Computed properties of MgZn5O6 (R3)

The starting structure is that of ZnO (P6_3mc), with 1/6 of the Zn replaced by Mg in one ordered arrangement.

We optimised the atoms and lattice with plane-wave PBEsol in VASP, keeping the symmetry. For comparison we relaxed it with the machine-learned potential MACE-MPA-0+D3(BJ).

Computing times, on virtual CPUs of a shared server
Method | k-points | One run
PBEsol (VASP) | 6×6×6 | 3.1 min on 4 CPUs
MACE-MPA-0+D3(BJ) | n/a | under 1 s on 1 CPU
One run is the wall time to compute the 12-atom cell from scratch, at fixed geometry with those k-points, plus any analysis of its bands, orbitals and charges, which differs between methods.

data_MgZn5O6
_symmetry_space_group_name_H-M 'R3'
_symmetry_Int_Tables_number 146
_cell_length_a 5.616
_cell_length_b 5.616
_cell_length_c 15.629
_cell_angle_alpha 90
_cell_angle_beta 90
_cell_angle_gamma 120
loop_
_atom_site_label
_atom_site_fract_x
_atom_site_fract_y
_atom_site_fract_z
O1 0.0006 0.3335 0.2937
O2 0 0 0.1264
O3 0 0 0.7922
O4 0 0 0.461
Mg1 0 0 0.666
Zn1 0.3342 0.0027 0.167
Zn2 0 0 0.9993
Zn3 0 0 0.3336

Mg has 4 O at 1.97 Å; Zn has 4 O at 1.97 to 1.99 Å.

Property | PBEsol | MACE-MPA-0+D3(BJ)
Band gap (eV) | 1.09 | n/a
Formation energy (eV/atom) | −1.696 | −1.789
Volume per atom (Å³) | 11.86 | 12.09
Bulk modulus (GPa) | n/a | 138
Harmonic-mean electron mass (m_e) | 0.183 | n/a
Harmonic-mean hole mass (m_e) | 0.58 | n/a

In PBEsol the gap is direct; the valence edge is mainly O p and Zn d; the conduction edge is mainly Zn s and O s.

The measured band gap is 3.433 eV (Alaani et al., 2021; the middle of 3 reports; on samples of about this composition whose sites are disordered), while PBEsol gives 1.09 eV.

At 0 K, MACE-MPA-0+D3(BJ) finds no imaginary vibration at the zone centre.